Tetragonal AuCu2PSe4 from first principles

This crystal was built from AgCu2PSe4 (I-42m) by replacing Ag by Au.

Method
Our DFT code relaxed the cell in r2SCAN, with our DFT code's soft PAW datasets, plane waves to 500 eV, Gaussian smearing of 0.02 eV. A copy was also relaxed with the hybrid HSE06 (our DFT code), PBEsol (our DFT code) and the machine-learned potential PET-MAD-S 1.6+D3(BJ).

Computing times, on virtual CPUs of a shared AMD EPYC server
Method | k-points | One run
r2SCAN (our DFT code) | 6×6×6 | 59 s on 1 CPU
r2SCAN (VASP) | 6×6×6 | not given
PBEsol (our DFT code) | 6×6×6 | 81 s on 1 CPU
r2SCAN+D4+SOC (our DFT code) | 6×6×6 | 82 s on 2 CPUs
HLE17 (VASP) | 6×6×6 | not given
r2SCANh (our DFT code) | 3×3×3 | 79 s on 1 CPU
HSE06 (our DFT code) | 3×3×3 | 54 s on 1 CPU
PET-MAD-S 1.6+D3(BJ) | n/a | under 1 s on 1 CPU
One run is the wall time to compute the 8-atom cell from scratch, at fixed geometry with those k-points, plus any analysis of its bands, orbitals and charges, which differs between methods. Semilocal runs correct the energies, forces and stresses of r2SCANh (our DFT code) and HSE06 (our DFT code) for a coarse k-mesh, and a single run's time leaves them out.

The formation energy's elemental references include orthorhombic P. The HSE06 k-mesh is coarse, which can put its gap about 0.1 eV off. A review of the runs doubts the band gap from vdW-DF-cx (SIESTA), as the k-points may have missed a band edge, or a crossing of bands.

Structure
data_AuCu2PSe4
_symmetry_space_group_name_H-M 'I-42m'
_symmetry_Int_Tables_number 121
_cell_length_a 5.71
_cell_length_b 5.71
_cell_length_c 10.599
_cell_angle_alpha 90
_cell_angle_beta 90
_cell_angle_gamma 90
loop_
_atom_site_label
_atom_site_fract_x
_atom_site_fract_y
_atom_site_fract_z
P1 0 0 0.5
Cu1 0 0.5 0.25
Se1 0.2745 0.2745 0.1294
Au1 0 0 0

Cu has 4 Se at 2.40 Å; P has 4 Se at 2.28 Å; Au has 4 Se at 2.61 Å.

Stability
At 0 K, r2SCAN finds a vibration that is very soft or unstable.

Properties
Property | r2SCAN | HSE06 | PBEsol | PET-MAD-S 1.6+D3(BJ)
Band gap (eV) | 0.08 | 0.89 | 0.00 | n/a
Formation energy (eV/atom) | −0.124 | −0.181 | −0.068 | −0.107
Volume per atom (Å³) | 21.60 | 21.85 | 21.13 | 21.16
Harmonic-mean electron mass (m_e) | n/a | 0.105 | n/a | n/a
Harmonic-mean hole mass (m_e) | n/a | 0.25 | n/a | n/a
Highest TO phonon at Γ (cm⁻¹) | 353 | n/a | 347 | 357

The r2SCAN gap is so narrow that the bands may be crossed or inverted. Local-orbital vdW-DF-cx in the program SIESTA disagrees on the formation energy, giving 0.089 eV/atom.